Relaxed structures: PbSiC2

Films of PbSiC2 with (11-20) faces were cut to different thicknesses. Each has the bulk's composition, and bare surfaces. Indices refer to the conventional cell of the ordered crystal (P3m1). The in-plane lattice was held at the bulk's, and all atoms relaxed.

The (11-20) surface of PbSiC2 (P3m1), 3.4 Å film, relaxed in PBE (GPAW):
8
Lattice="5.7021 0 0 0 5.9 0 0 0 14.7033" pbc="T T F"
C 3.864 4.903 6.485
Pb 2.775 0.871 6.624
C 0.636 0.856 6.833
Si 5.554 5.17 7.061
Si 5.554 2.22 7.643
C 0.636 3.806 7.87
Pb 2.775 3.821 8.079
C 3.864 1.953 8.219

The (11-20) surface of PbSiC2 (P3m1), 5.1 Å film, relaxed in PBE (GPAW):
12
Lattice="5.7021 0 0 0 5.9 0 0 0 16.4067" pbc="T T F"
Pb 2.822 1.166 6.159
C 3.888 5.07 6.444
Si 5.587 4.952 6.887
C 0.699 0.634 7.465
C 3.664 1.94 8.203
Si 5.465 2.073 8.203
C 0.516 3.756 8.203
Pb 2.854 3.986 8.203
C 0.699 0.634 8.941
Si 5.587 4.952 9.52
C 3.888 5.07 9.963
Pb 2.822 1.166 10.248

The (11-20) surface of PbSiC2 (P3m1), 6.8 Å film, relaxed in PBE (GPAW):
16
Lattice="5.7021 0 0 0 5.9 0 0 0 18.11" pbc="T T F"
C 3.885 4.872 6.344
Pb 2.809 0.914 6.358
C 0.682 0.863 6.894
Si 5.551 5.156 6.942
C 3.774 1.95 8.132
Pb 2.804 3.949 8.115
Si 5.663 1.988 8.191
C 0.492 3.909 8.218
C 0.492 0.959 9.892
Si 5.663 4.938 9.919
Pb 2.804 0.999 9.995
C 3.774 4.9 9.978
Si 5.551 2.206 11.168
C 0.682 3.813 11.216
C 3.885 1.922 11.766
Pb 2.809 3.864 11.752
